Monoclinic TaW2SiGe5 from first principles

This crystal was derived from VW2Si6 (C2/m; itself made from WSi2 by substitution) by replacing 83.3% of the Si by Ge in an ordered pattern, then replacing V by Ta.

The geometry is from PBEsol (420 eV cutoff) under symmetry constraints. Values from the machine-learned potential PET-MAD-S 1.6 follow a separate relaxation.

Computing times, on virtual CPUs of a shared Intel Xeon (Granite Rapids) server
Method | k-points | One run
PBEsol | 8×8×7 | 3.4 min on 2 CPUs
r2SCAN+SOC | 8×8×7 | 12 min on 4 CPUs
PET-MAD-S 1.6 | n/a | under 1 s on 1 CPU
One run is the wall time to compute the 9-atom cell from scratch, at fixed geometry with those k-points, plus any analysis of its bands, orbitals and charges, which differs between methods.

The density of states is a broadened average over interpolated bands, and can be 20% or more from the value at the Fermi level itself.

Method | Formation energy (eV/atom) | Volume per atom (Å³) | Bulk modulus (GPa) | Density of states at E_F (states/eV per atom)
PBEsol | −0.163 | 14.95 | n/a | 0.32
PET-MAD-S 1.6 | 0.000 | 15.09 | 166 | n/a

It has no band gap in PBEsol, and the states at the Fermi level are mainly W d and Ta d.

At 0 K, PET-MAD-S 1.6 finds no imaginary vibration in a supercell of 72 atoms.

The crystal is monoclinic (Cm). Its primitive cell in fractional coordinates:
a, b, c = 6.646, 6.646, 4.724 Å; α, β, γ = 100.83°, 100.83°, 41.17°
Ge 0.5551 0.5551 0.2831
Ge 0.4448 0.4448 0.7216
Ge 0.2216 0.2216 0.6153
Ge 0.1109 0.1109 0.05
Ge 0.7801 0.7801 0.3847
Si 0.8855 0.8855 0.9496
Ta 0.9988 0.9988 0.4991
W 0.6693 0.6693 0.8336
W 0.3338 0.3338 0.1631